Relaxed structures: Y4SnN2S

In Y4SnN2S, one S atom in 4 was replaced by Se or Te. All runs used one cell of 32 atoms, in which the atoms and the lattice relaxed.

Y4SnN2S (P-6m2), relaxed in PBEsol:
{"group": "P-6m2", "cell": {"a": 3.534, "c": 13.89}, "sites": [["N", "2h", "1/3", "2/3", 0.2725], ["S", "1f", "2/3", "1/3", 0.5], ["Sn", "1a", 0, 0, 0], ["Y", "2g", 0, 0, 0.3661], ["Y", "2i", "2/3", "1/3", 0.1789]]}

Y4SnN2S (P-6m2), relaxed in r2SCAN+SOC:
{"group": "P-6m2", "cell": {"a": 3.581, "c": 13.938}, "sites": [["N", "2h", "1/3", "2/3", 0.273], ["S", "1f", "2/3", "1/3", 0.5], ["Sn", "1a", 0, 0, 0], ["Y", "2g", 0, 0, 0.3652], ["Y", "2i", "2/3", "1/3", 0.1774]]}

Y4SnN2S (P-6m2), relaxed in HSE06:
{"group": "P-6m2", "cell": {"a": 3.565, "c": 13.93}, "sites": [["N", "2i", "2/3", "1/3", 0.2732], ["S", "1d", "1/3", "2/3", 0.5], ["Sn", "1a", 0, 0, 0], ["Y", "2g", 0, 0, 0.3653], ["Y", "2h", "1/3", "2/3", 0.178]]}

Y4SnN2S (P-6m2), relaxed in HISS:
{"group": "P-6m2", "cell": {"a": 3.564, "c": 13.888}, "sites": [["N", "2i", "2/3", "1/3", 0.2735], ["S", "1d", "1/3", "2/3", 0.5], ["Sn", "1a", 0, 0, 0], ["Y", "2g", 0, 0, 0.365], ["Y", "2h", "1/3", "2/3", 0.1773]]}

Se substituting for S in Y4SnN2S (P-6m2), 1 in 4, relaxed in r2SCAN:
{"group": "P-6m2", "cell": {"a": 7.177, "c": 13.984}, "sites": [["N", "2i", "2/3", "1/3", 0.2713], ["N", "6n", 0.1668, 0.3337, 0.2721], ["S", "3k", 0.5005, 0.001, 0.5], ["Se", "1b", 0, 0, 0.5], ["Sn", "1c", "1/3", "2/3", 0], ["Sn", "3j", 0.3321, 0.166, 0], ["Y", "2g", 0, 0, 0.1773], ["Y", "2h", "1/3", "2/3", 0.3651], ["Y", "6n", 0.0011, 0.5006, 0.1764], ["Y", "6n", 0.3371, 0.1686, 0.3631]]}

Se substituting for S in Y4SnN2S (P-6m2), 1 in 4, relaxed in PBEsol:
{"group": "P-6m2", "cell": {"a": 7.082, "c": 13.935}, "sites": [["N", "2i", "2/3", "1/3", 0.2706], ["N", "6n", 0.1669, 0.3337, 0.2716], ["S", "3k", 0.5005, 0.001, 0.5], ["Se", "1b", 0, 0, 0.5], ["Sn", "1c", "1/3", "2/3", 0], ["Sn", "3j", 0.332, 0.166, 0], ["Y", "2g", 0, 0, 0.1787], ["Y", "2h", "1/3", "2/3", 0.3659], ["Y", "6n", 0.0011, 0.5005, 0.1778], ["Y", "6n", 0.3372, 0.1686, 0.3639]]}

Se substituting for S in Y4SnN2S (P-6m2), 1 in 4, relaxed in HSE06:
{"group": "P-6m2", "cell": {"a": 7.145, "c": 13.974}, "sites": [["N", "2i", "2/3", "1/3", 0.2715], ["N", "6n", 0.1668, 0.3337, 0.2722], ["S", "3k", 0.5005, 0.001, 0.5], ["Se", "1b", 0, 0, 0.5], ["Sn", "1c", "1/3", "2/3", 0], ["Sn", "3j", 0.3322, 0.1661, 0], ["Y", "2g", 0, 0, 0.1778], ["Y", "2h", "1/3", "2/3", 0.3652], ["Y", "6n", 0.0011, 0.5006, 0.177], ["Y", "6n", 0.3371, 0.1685, 0.3632]]}

Se substituting for S in Y4SnN2S (P-6m2), 1 in 4, relaxed in HISS:
{"group": "P-6m2", "cell": {"a": 7.143, "c": 13.933}, "sites": [["N", "2i", "2/3", "1/3", 0.2718], ["N", "6n", 0.1669, 0.3337, 0.2725], ["S", "3k", 0.5005, 0.001, 0.5], ["Se", "1b", 0, 0, 0.5], ["Sn", "1c", "1/3", "2/3", 0], ["Sn", "3j", 0.3321, 0.1661, 0], ["Y", "2g", 0, 0, 0.1772], ["Y", "2h", "1/3", "2/3", 0.3649], ["Y", "6n", 0.0011, 0.5005, 0.1764], ["Y", "6n", 0.337, 0.1685, 0.3629]]}

Te substituting for S in Y4SnN2S (P-6m2), 1 in 4, relaxed in r2SCAN:
{"group": "P-6m2", "cell": {"a": 7.209, "c": 14.069}, "sites": [["N", "2i", "2/3", "1/3", 0.2675], ["N", "6n", 0.1675, 0.335, 0.2699], ["S", "3k", 0.5013, 0.0026, 0.5], ["Sn", "1c", "1/3", "2/3", 0], ["Sn", "3j", 0.3287, 0.1643, 0], ["Te", "1b", 0, 0, 0.5], ["Y", "2g", 0, 0, 0.1772], ["Y", "2h", "1/3", "2/3", 0.3646], ["Y", "6n", 0.0028, 0.5014, 0.1746], ["Y", "6n", 0.3434, 0.1717, 0.3592]]}

Te substituting for S in Y4SnN2S (P-6m2), 1 in 4, relaxed in PBEsol:
{"group": "P-6m2", "cell": {"a": 7.111, "c": 14.021}, "sites": [["N", "2i", "2/3", "1/3", 0.2666], ["N", "6n", 0.1674, 0.3349, 0.2695], ["S", "3k", 0.5014, 0.0029, 0.5], ["Sn", "1c", "1/3", "2/3", 0], ["Sn", "3j", 0.3286, 0.1643, 0], ["Te", "1b", 0, 0, 0.5], ["Y", "2g", 0, 0, 0.1785], ["Y", "2h", "1/3", "2/3", 0.3655], ["Y", "6n", 0.0029, 0.5014, 0.1759], ["Y", "6n", 0.3437, 0.1718, 0.3599]]}

Te substituting for S in Y4SnN2S (P-6m2), 1 in 4, relaxed in r2SCAN+SOC:
{"group": "P-6m2", "cell": {"a": 7.209, "c": 14.063}, "sites": [["N", "2i", "2/3", "1/3", 0.2674], ["N", "6n", 0.1675, 0.335, 0.2698], ["S", "3k", 0.5013, 0.0026, 0.5], ["Sn", "1c", "1/3", "2/3", 0], ["Sn", "3j", 0.3286, 0.1643, 0], ["Te", "1b", 0, 0, 0.5], ["Y", "2g", 0, 0, 0.177], ["Y", "2h", "1/3", "2/3", 0.3645], ["Y", "6n", 0.0028, 0.5014, 0.1744], ["Y", "6n", 0.3434, 0.1717, 0.3591]]}

Te substituting for S in Y4SnN2S (P-6m2), 1 in 4, relaxed in HSE06:
{"group": "P-6m2", "cell": {"a": 7.175, "c": 14.06}, "sites": [["N", "2i", "2/3", "1/3", 0.2678], ["N", "6n", 0.1675, 0.3349, 0.27], ["S", "3k", 0.5014, 0.0027, 0.5], ["Sn", "1c", "1/3", "2/3", 0], ["Sn", "3j", 0.3294, 0.1647, 0], ["Te", "1b", 0, 0, 0.5], ["Y", "2g", 0, 0, 0.1775], ["Y", "2h", "1/3", "2/3", 0.3648], ["Y", "6n", 0.0029, 0.5014, 0.1751], ["Y", "6n", 0.3432, 0.1716, 0.3593]]}

Te substituting for S in Y4SnN2S (P-6m2), 1 in 4, relaxed in HISS:
{"group": "P-6m2", "cell": {"a": 7.174, "c": 14.019}, "sites": [["N", "2i", "2/3", "1/3", 0.2682], ["N", "6n", 0.1676, 0.3351, 0.2703], ["S", "3k", 0.5014, 0.0027, 0.5], ["Sn", "1c", "1/3", "2/3", 0], ["Sn", "3j", 0.3291, 0.1646, 0], ["Te", "1b", 0, 0, 0.5], ["Y", "2g", 0, 0, 0.1771], ["Y", "2h", "1/3", "2/3", 0.3645], ["Y", "6n", 0.0027, 0.5014, 0.1746], ["Y", "6n", 0.343, 0.1715, 0.3591]]}
